Relaxed structures: Ca5CoO6

In Ca5CoO6, one O atom in 18 (site 2 of 2) was replaced by N or F. All runs used one cell of 36 atoms, in which the atoms and the lattice relaxed.

N substituting for O (site 2 of 2) in Ca5CoO6 (C2/m), 1 in 18, spin-polarized, relaxed in r2SCAN:
36
Lattice="0.9767 -5.0089 5.4337 0.9763 5.0056 5.4307 -7.6826 -0.0013 5.4303" pbc="T T T"
Ca -0.948 -1.671 2.714
Co -3.834 0.006 2.729
Ca -0.936 1.669 2.707
O -5.682 -0.002 4.018
O 0.068 0.009 4.024
O -2.91 1.618 4.048
O -2.906 -1.613 4.051
Ca -4.796 -1.638 5.439
Ca -7.672 0.006 5.439
Ca -1.918 0.009 5.423
Ca 0.93 -1.635 5.464
Ca -4.805 1.627 5.454
O -1.024 -5.007 6.843
O -6.689 -1.622 6.807
O -0.931 -1.617 6.805
O -3.899 0.003 6.832
O -0.917 1.62 6.812
Ca -2.812 -1.681 8.125
Ca -5.759 3.309 8.137
Co 0.025 0.017 8.173
Ca -2.867 1.671 8.151
Co -5.616 -0.224 8.324
N -4.891 -1.481 9.361
O 0.958 -1.616 9.481
O -1.816 0 9.458
O -4.808 1.618 9.488
O 0.94 1.594 9.465
Ca -0.931 -1.647 10.865
Ca -3.789 0.022 10.9
Ca -6.706 1.636 10.853
Ca -0.932 1.638 10.858
O -5.759 -3.313 12.167
O -2.832 -1.629 12.236
O -2.817 1.614 12.246
O -5.817 0 12.269
Ca -4.8 1.624 13.559

N substituting for O (site 2 of 2) in Ca5CoO6 (C2/m), 1 in 18, spin-polarized, relaxed in PBEsol:
36
Lattice="0.9764 -4.9814 5.401 0.9723 4.9746 5.3955 -7.621 0.0001 5.3884" pbc="T T T"
Co -3.807 0.009 2.703
O -2.872 -1.616 4.03
O 0.069 0.01 3.996
O -2.882 1.616 4.024
Ca -4.753 -1.625 5.402
Ca 0.927 -1.621 5.429
Ca -7.615 0.009 5.399
Ca -1.901 0.008 5.381
Ca -4.766 1.619 5.412
Ca 0.972 1.62 5.389
O -6.639 -1.619 6.748
O -0.919 -1.607 6.76
O -3.861 0.004 6.784
O -0.904 1.605 6.768
Ca 0.047 -3.317 8.089
Ca -2.784 -1.676 8.073
Co 0.034 0.015 8.111
Ca -2.837 1.663 8.097
Ca -5.711 3.286 8.075
Ca 0.035 3.308 8.094
Co -5.557 -0.219 8.277
N -4.839 -1.481 9.307
O 0.964 -1.61 9.426
O -1.793 -0.002 9.395
O -4.765 1.605 9.421
O 0.945 1.58 9.408
O -4.65 4.973 9.37
Ca -0.915 -1.637 10.793
Ca -3.748 0.019 10.83
Ca -0.915 1.621 10.784
O -5.715 -3.283 12.071
O -2.802 -1.629 12.153
O -5.769 0 12.192
O -0.051 -0.007 12.208
O -2.791 1.61 12.162
Ca -4.752 1.62 13.466

F substituting for O (site 2 of 2) in Ca5CoO6 (C2/m), 1 in 18, spin-polarized, relaxed in r2SCAN:
36
Lattice="0.9882 -5.0185 5.4473 0.9758 4.9924 5.4255 -7.6748 -0.0023 5.4254" pbc="T T T"
Co -3.821 -0.006 2.735
Ca -0.951 1.664 2.714
O 0.068 -0.006 4.039
O -2.913 1.618 4.048
O -2.897 -1.626 4.053
Ca -4.792 -1.648 5.44
Ca -1.897 -0.009 5.424
Ca 0.932 -1.636 5.482
Ca -4.754 1.556 5.498
O -3.804 -3.375 6.83
O -0.928 -1.66 6.797
O -6.685 -1.634 6.803
O -3.85 -0.036 6.835
O -0.908 1.601 6.812
Co -5.857 0.158 8.03
Ca -2.788 -1.691 8.121
Ca -5.741 3.316 8.138
Ca 0.035 3.317 8.141
Co 0.026 -0.01 8.159
Ca -2.856 1.65 8.156
O -4.697 -5.005 9.468
O 0.969 -1.635 9.488
O -1.879 -0.035 9.499
O -4.794 1.603 9.487
O 0.999 1.636 9.504
F -4.717 -1.77 9.592
Ca -6.693 1.626 10.843
Ca -0.92 1.608 10.849
Ca -0.918 -1.669 10.877
Ca -3.769 0.016 10.909
Ca 1.96 -0.023 10.87
O -5.736 -3.323 12.178
O -2.825 -1.661 12.236
O -5.732 -0.017 12.219
O -0.035 -0.024 12.279
Ca -4.802 1.605 13.549

F substituting for O (site 2 of 2) in Ca5CoO6 (C2/m), 1 in 18, spin-polarized, relaxed in PBEsol:
36
Lattice="0.9924 -4.9915 5.4115 0.9695 4.9623 5.3887 -7.6092 0.0052 5.3788" pbc="T T T"
O -1.979 0 1.399
Co -3.783 -0.007 2.708
O -2.852 -1.641 4.049
O 0.112 -0.001 3.984
O -2.868 1.625 4.034
O 0.036 -3.327 4.058
Ca -4.747 -1.632 5.389
Ca -1.881 -0.011 5.376
Ca -4.71 1.549 5.442
Ca 0.938 -1.629 5.452
O -0.909 -1.643 6.749
O -3.785 -3.321 6.753
O -6.622 -1.597 6.757
O -3.854 -0.03 6.809
O -0.889 1.577 6.77
Co -5.793 0.188 7.973
Ca 0.046 -3.333 8.105
Ca -2.757 -1.691 8.065
Co 0.026 -0.011 8.095
Ca -2.818 1.65 8.097
Ca -5.692 3.309 8.069
Ca 0.033 3.294 8.09
O -4.655 -4.977 9.399
O 0.976 -1.628 9.424
O -1.851 -0.035 9.428
O -4.775 1.564 9.38
F -4.664 -1.76 9.524
Ca -0.899 -1.654 10.804
Ca -3.714 0.014 10.84
Ca 1.951 -0.024 10.796
Ca -6.631 1.625 10.767
Ca -0.902 1.592 10.773
O -5.67 -3.309 12.097
O -2.794 -1.672 12.136
O -5.674 -0.008 12.126
Ca -4.746 1.6 13.453
